Relaxed structures: Ta2WMo

In Ta2WMo, a fraction x of the Ta atoms was replaced by Nb. Every composition used one cell of 8 atoms with 4 of these sites, and the atoms and the lattice relaxed.

Ta2WMo (P4/mmm), relaxed in OFR2 (VASP):
{"group": "P4/mmm", "cell": {"a": 3.207, "c": 6.42}, "sites": [["Mo", "1d", 0.5, 0.5, 0.5], ["Ta", "2g", 0, 0, 0.2513], ["W", "1c", 0.5, 0.5, 0]]}

Ta2WMo (P4/mmm), relaxed in r2SCAN+SOC (our DFT code):
{"group": "P4/mmm", "cell": {"a": 3.219, "c": 6.446}, "sites": [["Mo", "1d", 0.5, 0.5, 0.5], ["Ta", "2g", 0, 0, 0.2515], ["W", "1c", 0.5, 0.5, 0]]}

Ta2WMo (P4/mmm), relaxed in HSE06 (our DFT code):
{"group": "P4/mmm", "cell": {"a": 3.212, "c": 6.439}, "sites": [["Mo", "1d", 0.5, 0.5, 0.5], ["Ta", "2g", 0, 0, 0.252], ["W", "1c", 0.5, 0.5, 0]]}

Ta2WMo (P4/mmm), relaxed in HSE12s (our DFT code):
{"group": "P4/mmm", "cell": {"a": 3.21, "c": 6.435}, "sites": [["Mo", "1d", 0.5, 0.5, 0.5], ["Ta", "2g", 0, 0, 0.2521], ["W", "1c", 0.5, 0.5, 0]]}

Ta3NbW2Mo2 (I4mm), relaxed in PBEsol (our DFT code):
{"group": "I4mm", "cell": {"a": 4.526, "c": 12.807}, "sites": [["Mo", "4b", 0, 0.5, 0.2498], ["Nb", "2a", 0, 0, 0.1257], ["Ta", "2a", 0, 0, 0.3749], ["Ta", "2a", 0, 0, 0.6257], ["Ta", "2a", 0, 0, 0.8738], ["W", "4b", 0, 0.5, 0.0001]]}

Ta3NbW2Mo2 (I4mm), relaxed in HSE06 (our DFT code):
{"group": "I4mm", "cell": {"a": 4.537, "c": 12.89}, "sites": [["Mo", "4b", 0, 0.5, 0.2497], ["Nb", "2a", 0, 0, 0.1259], ["Ta", "2a", 0, 0, 0.3749], ["Ta", "2a", 0, 0, 0.626], ["Ta", "2a", 0, 0, 0.8732], ["W", "4b", 0, 0.5, 0.0002]]}

TaNbWMo (I4/mmm), relaxed in PBEsol (our DFT code):
{"group": "I4/mmm", "cell": {"a": 4.526, "c": 12.804}, "sites": [["Mo", "4d", 0, 0.5, 0.25], ["Nb", "4e", 0, 0, 0.1261], ["Ta", "4e", 0, 0, 0.3749], ["W", "4c", 0, 0.5, 0]]}

TaNbWMo (I4/mmm), relaxed in OFR2 (VASP):
{"group": "I4/mmm", "cell": {"a": 4.535, "c": 12.835}, "sites": [["Mo", "4d", 0, 0.5, 0.25], ["Nb", "4e", 0, 0, 0.1261], ["Ta", "4e", 0, 0, 0.3749], ["W", "4c", 0, 0.5, 0]]}

TaNbWMo (I4/mmm), relaxed in r2SCAN+SOC (our DFT code):
{"group": "I4/mmm", "cell": {"a": 4.554, "c": 12.895}, "sites": [["Mo", "4d", 0, 0.5, 0.25], ["Nb", "4e", 0, 0, 0.1263], ["Ta", "4e", 0, 0, 0.375], ["W", "4c", 0, 0.5, 0]]}

TaNbWMo (I4/mmm), relaxed in HSE06 (our DFT code):
{"group": "I4/mmm", "cell": {"a": 4.535, "c": 12.886}, "sites": [["Mo", "4d", 0, 0.5, 0.25], ["Nb", "4e", 0, 0, 0.1266], ["Ta", "4e", 0, 0, 0.3748], ["W", "4c", 0, 0.5, 0]]}

TaNbWMo (I4/mmm), relaxed in HSE12s (our DFT code):
{"group": "I4/mmm", "cell": {"a": 4.531, "c": 12.88}, "sites": [["Mo", "4d", 0, 0.5, 0.25], ["Nb", "4e", 0, 0, 0.1267], ["Ta", "4e", 0, 0, 0.3747], ["W", "4c", 0, 0.5, 0]]}

TaNb3W2Mo2 (I4mm), relaxed in PBEsol (our DFT code):
{"group": "I4mm", "cell": {"a": 4.526, "c": 12.805}, "sites": [["Mo", "4b", 0, 0.5, 0.2498], ["Nb", "2a", 0, 0, 0.1252], ["Nb", "2a", 0, 0, 0.3744], ["Nb", "2a", 0, 0, 0.6261], ["Ta", "2a", 0, 0, 0.8744], ["W", "4b", 0, 0.5, 0.0001]]}

TaNb3W2Mo2 (I4mm), relaxed in HSE06 (our DFT code):
{"group": "I4mm", "cell": {"a": 4.533, "c": 12.882}, "sites": [["Mo", "4b", 0, 0.5, 0.2497], ["Nb", "2a", 0, 0, 0.1252], ["Nb", "2a", 0, 0, 0.3742], ["Nb", "2a", 0, 0, 0.6265], ["Ta", "2a", 0, 0, 0.8741], ["W", "4b", 0, 0.5, 0.0002]]}

Nb2WMo (P4/mmm), relaxed in OFR2 (VASP):
{"group": "P4/mmm", "cell": {"a": 3.207, "c": 6.417}, "sites": [["Mo", "1d", 0.5, 0.5, 0.5], ["Nb", "2g", 0, 0, 0.2511], ["W", "1c", 0.5, 0.5, 0]]}

Nb2WMo (P4/mmm), relaxed in HSE06 (our DFT code):
{"group": "P4/mmm", "cell": {"a": 3.205, "c": 6.434}, "sites": [["Mo", "1d", 0.5, 0.5, 0.5], ["Nb", "2g", 0, 0, 0.2516], ["W", "1c", 0.5, 0.5, 0]]}
